Relaxed structures: TaW4Ir5

One point defect at a time was put into TaW4Ir5: Ta vacancy; W vacancy (site 2 of 2). The perfect cell has 40 atoms. Its lattice was held, and the atoms relaxed.

TaW4Ir5 (P4/mmm), relaxed in PBEsol:
{"group": "P4/mmm", "cell": {"a": 2.765, "c": 19.475}, "sites": [["Ir", "1d", 0.5, 0.5, 0.5], ["Ir", "2h", 0.5, 0.5, 0.104], ["Ir", "2h", 0.5, 0.5, 0.3018], ["Ta", "1a", 0, 0, 0], ["W", "2g", 0, 0, 0.2009], ["W", "2g", 0, 0, 0.4004]]}

TaW4Ir5 (P4/mmm), relaxed in r2SCAN+SOC:
{"group": "P4/mmm", "cell": {"a": 2.776, "c": 19.543}, "sites": [["Ir", "1d", 0.5, 0.5, 0.5], ["Ir", "2h", 0.5, 0.5, 0.1039], ["Ir", "2h", 0.5, 0.5, 0.3017], ["Ta", "1a", 0, 0, 0], ["W", "2g", 0, 0, 0.2009], ["W", "2g", 0, 0, 0.4004]]}

A neutral Ta vacancy in TaW4Ir5 (P4/mmm), 40-atom cell, relaxed in r2SCAN:
{"group": "I4/mmm", "cell": {"a": 5.553, "c": 39.074}, "sites": [["Ir", "8f", 0.25, 0.25, 0.25], ["Ir", "16m", 0.2466, 0.2466, 0.0504], ["Ir", "16m", 0.25, 0.25, 0.3502], ["Ta", "2b", 0, 0, 0.5], ["Ta", "4c", 0, 0.5, 0], ["W", "4e", 0, 0, 0.0996], ["W", "4e", 0, 0, 0.1997], ["W", "4e", 0, 0, 0.3003], ["W", "4e", 0, 0, 0.4026], ["W", "8g", 0, 0.5, 0.1], ["W", "8g", 0, 0.5, 0.1999]]}

A neutral Ta vacancy in TaW4Ir5 (P4/mmm), 40-atom cell, relaxed in PBEsol:
{"group": "I4/mmm", "cell": {"a": 5.53, "c": 38.95}, "sites": [["Ir", "8f", 0.25, 0.25, 0.25], ["Ir", "16m", 0.2466, 0.2466, 0.0505], ["Ir", "16m", 0.2499, 0.2499, 0.3502], ["Ta", "2b", 0, 0, 0.5], ["Ta", "4c", 0, 0.5, 0], ["W", "4e", 0, 0, 0.0997], ["W", "4e", 0, 0, 0.1998], ["W", "4e", 0, 0, 0.3003], ["W", "4e", 0, 0, 0.4024], ["W", "8g", 0, 0.5, 0.1], ["W", "8g", 0, 0.5, 0.1999]]}

A neutral Ta vacancy in TaW4Ir5 (P4/mmm), 40-atom cell, relaxed in r2SCAN+SOC:
{"group": "I4/mmm", "cell": {"a": 5.551, "c": 39.086}, "sites": [["Ir", "8f", 0.25, 0.25, 0.25], ["Ir", "16m", 0.2467, 0.2467, 0.0504], ["Ir", "16m", 0.2499, 0.2499, 0.3502], ["Ta", "2b", 0, 0, 0.5], ["Ta", "4c", 0, 0.5, 0], ["W", "4e", 0, 0, 0.0997], ["W", "4e", 0, 0, 0.1997], ["W", "4e", 0, 0, 0.3003], ["W", "4e", 0, 0, 0.4025], ["W", "8g", 0, 0.5, 0.1], ["W", "8g", 0, 0.5, 0.1999]]}

A neutral W vacancy (site 2 of 2) in TaW4Ir5 (P4/mmm), 40-atom cell, relaxed in r2SCAN:
{"group": "I4mm", "cell": {"a": 5.553, "c": 39.074}, "sites": [["Ir", "8c", 0.2463, 0.2463, 0.1523], ["Ir", "8c", 0.2471, 0.2471, 0.2487], ["Ir", "8c", 0.2495, 0.2495, 0.8481], ["Ir", "8c", 0.2498, 0.2498, 0.553], ["Ir", "8c", 0.2499, 0.2499, 0.9479], ["Ta", "2a", 0, 0, 0.0007], ["Ta", "2a", 0, 0, 0.5004], ["Ta", "4b", 0, 0.5, 0.0003], ["W", "2a", 0, 0, 0.1014], ["W", "2a", 0, 0, 0.2988], ["W", "2a", 0, 0, 0.399], ["W", "2a", 0, 0, 0.6036], ["W", "2a", 0, 0, 0.7003], ["W", "2a", 0, 0, 0.7966], ["W", "2a", 0, 0, 0.899], ["W", "4b", 0, 0.5, 0.1009], ["W", "4b", 0, 0.5, 0.2002], ["W", "4b", 0, 0.5, 0.2993], ["W", "4b", 0, 0.5, 0.3992]]}

A neutral W vacancy (site 2 of 2) in TaW4Ir5 (P4/mmm), 40-atom cell, relaxed in PBEsol:
{"group": "I4mm", "cell": {"a": 5.53, "c": 38.95}, "sites": [["Ir", "8c", 0.2462, 0.2462, 0.1523], ["Ir", "8c", 0.247, 0.247, 0.2486], ["Ir", "8c", 0.2495, 0.2495, 0.8481], ["Ir", "8c", 0.2498, 0.2498, 0.553], ["Ir", "8c", 0.2499, 0.2499, 0.9479], ["Ta", "2a", 0, 0, 0.0007], ["Ta", "2a", 0, 0, 0.5004], ["Ta", "4b", 0, 0.5, 0.0003], ["W", "2a", 0, 0, 0.1014], ["W", "2a", 0, 0, 0.2988], ["W", "2a", 0, 0, 0.399], ["W", "2a", 0, 0, 0.6035], ["W", "2a", 0, 0, 0.7003], ["W", "2a", 0, 0, 0.7968], ["W", "2a", 0, 0, 0.899], ["W", "4b", 0, 0.5, 0.101], ["W", "4b", 0, 0.5, 0.2002], ["W", "4b", 0, 0.5, 0.2993], ["W", "4b", 0, 0.5, 0.3992]]}

A neutral W vacancy (site 2 of 2) in TaW4Ir5 (P4/mmm), 40-atom cell, relaxed in r2SCAN+SOC:
{"group": "I4mm", "cell": {"a": 5.551, "c": 39.086}, "sites": [["Ir", "8c", 0.2463, 0.2463, 0.1523], ["Ir", "8c", 0.2472, 0.2472, 0.2486], ["Ir", "8c", 0.2495, 0.2495, 0.8482], ["Ir", "8c", 0.2496, 0.2496, 0.553], ["Ir", "8c", 0.2499, 0.2499, 0.948], ["Ta", "2a", 0, 0, 0.0007], ["Ta", "2a", 0, 0, 0.5004], ["Ta", "4b", 0, 0.5, 0.0003], ["W", "2a", 0, 0, 0.1014], ["W", "2a", 0, 0, 0.2988], ["W", "2a", 0, 0, 0.3989], ["W", "2a", 0, 0, 0.6036], ["W", "2a", 0, 0, 0.7003], ["W", "2a", 0, 0, 0.7967], ["W", "2a", 0, 0, 0.8991], ["W", "4b", 0, 0.5, 0.1009], ["W", "4b", 0, 0.5, 0.2002], ["W", "4b", 0, 0.5, 0.2993], ["W", "4b", 0, 0.5, 0.3992]]}
